Relaxed structures from a DFT study of La on Zr's site in ZrO2 (P42/nmc)

They can include metastable forms and reference structures, such as a clean host or a free molecule. Learned potentials proposed many of the starting structures, and made any amorphous part.

A periodic cell (LaO40Zr19, net moment 1 μB), relaxed in HSE06:
60
Lattice="3.6008 7.2017 -5.2272 3.6008 7.2017 5.2272 7.2017 -3.6008 -5.2272" pbc="T T T"
O 9.874 2.512 -8.141
O 8.178 4.523 -7.598
Zr 6.359 4.504 -6.561
Zr 9.887 4.542 -6.483
O 6.429 2.689 -5.559
O 9.87 2.742 -5.535
O 6.293 6.291 -5.47
O 9.847 6.335 -5.482
O 13.64 9.83 -5.505
O 8.125 0.901 -4.975
O 8.092 4.531 -4.973
O 8.027 8.104 -4.987
O 11.649 8.084 -5.004
O 4.754 4.47 -4.857
Zr 8.08 -0.886 -3.955
Zr 8.076 2.727 -3.968
Zr 8.118 9.889 -3.965
Zr 8.054 6.326 -3.937
Zr 11.596 6.339 -3.86
Zr 4.438 6.407 -3.925
Zr 11.693 9.845 -3.921
Zr 4.452 2.624 -3.777
O 6.28 -0.769 -2.888
O 2.593 2.614 -2.877
O 6.324 2.678 -2.9
O 9.87 2.694 -2.923
O 9.873 6.122 -2.881
O 6.254 6.218 -2.884
O 6.302 10.001 -2.916
O 9.919 10.068 -2.934
O 4.308 8.084 -2.498
O 8.303 8.098 -2.497
O 8.072 0.913 -2.391
O 11.621 8.055 -2.377
O 4.478 1.009 -2.303
O 4.464 4.336 -2.269
O 8.065 4.449 -2.339
O 8.133 11.829 -2.301
Zr 6.261 11.789 -1.474
Zr 2.669 0.893 -1.297
Zr 6.288 0.904 -1.347
Zr 2.671 4.509 -1.267
Zr 6.273 4.46 -1.338
Zr 9.883 4.467 -1.339
La 6.327 8.13 -1.283
Zr 9.911 8.091 -1.244
O 2.643 2.686 -0.283
O 6.245 2.705 -0.269
O 9.946 6.27 -0.281
O 6.684 10.263 -0.163
O 6.308 6.095 -0.112
O 0.915 0.913 0.226
O 8.257 4.411 0.263
O 4.34 4.503 0.32
O 8.208 8.061 0.325
O 4.47 8.163 0.3
Zr 8.121 6.204 1.291
Zr 4.563 6.297 1.357
O 6.377 6.32 2.392
O 4.487 7.97 2.893
